Computed properties of Mn2Fe3In3 (Pmmm)

This crystal was modelled from Mn2Fe3Ga3 (Pmmm) by replacing Ga by In.

Method
r2SCAN: meta-GGA DFT (VASP), gave the structure
PBEsol: plane-wave DFT (VASP), relaxed for itself
MACE-MPA-0: machine-learned potential, relaxed for itself

Computing times, on virtual CPUs of a shared Intel Xeon server
Method | k-points | One run
r2SCAN (VASP) | 11×10×5 | not given
PBEsol (VASP) | 11×10×5 | not given
MACE-MPA-0 | n/a | under 1 s on 1 CPU
PBEsol+DMFT (w2dynamics) | 10×8×4 | 9 min on 16 CPUs
One run is the wall time to compute the 8-atom cell from scratch, at fixed geometry with those k-points, plus any analysis of its bands, orbitals and charges, which differs between methods. DMFT's k-points and times are for primitive cells, which can have fewer atoms, and one run covers its bands and all the iterations of its loop.

r2SCAN tends to overstate a metal's moments. The formation energy's elemental references include antiferromagnetic fcc Mn. The density of states is a broadened average over interpolated bands, and can be 20% or more from the value at the Fermi level itself. The spins were started parallel, and another order may lie lower.

Structure
The crystal is orthorhombic, Pmmm (No. 47), with a = 3.782 Å, b = 4.105 Å, c = 8.273 Å. Its sites are Mn 2q (0, 0, 0.227); Fe 1b (1/2, 0, 0), 1e (0, 1/2, 0), 1g (0, 1/2, 1/2); In 1d (1/2, 0, 1/2), 2t (1/2, 1/2, 0.235).

Properties
Property | r2SCAN | PBEsol | MACE-MPA-0
Formation energy (eV/atom) | 0.105 | 0.226 | 0.214
Spin moment per atom (μB) | 1.89 | 1.48 | n/a
Volume per atom (Å³) | 16.05 | 14.65 | 15.67
Bulk modulus (GPa) | n/a | n/a | 105
Density of states at E_F (states/eV per atom) | 0.52 | 0.78 | n/a

It has no band gap in r2SCAN, and the states at the Fermi level are mainly Fe d and Mn d. Dynamical mean-field theory (PBEsol+DMFT in w2dynamics; U = 6.6 eV and J = 0.82 eV on Fe d; U = 6 eV and J = 0.76 eV on Mn d) describes the paramagnet at 600 K. Such results depend on U and J. The paramagnet is a bad metal, in which d electrons of Mn and Fe scatter too strongly to form quasiparticles, so it has no mass enhancement. It has unscreened d moments of up to 3.4 μB.

Stability
At 0 K, MACE-MPA-0 finds no imaginary vibration in a supercell of 32 atoms. In r2SCAN it is unstable against its elements.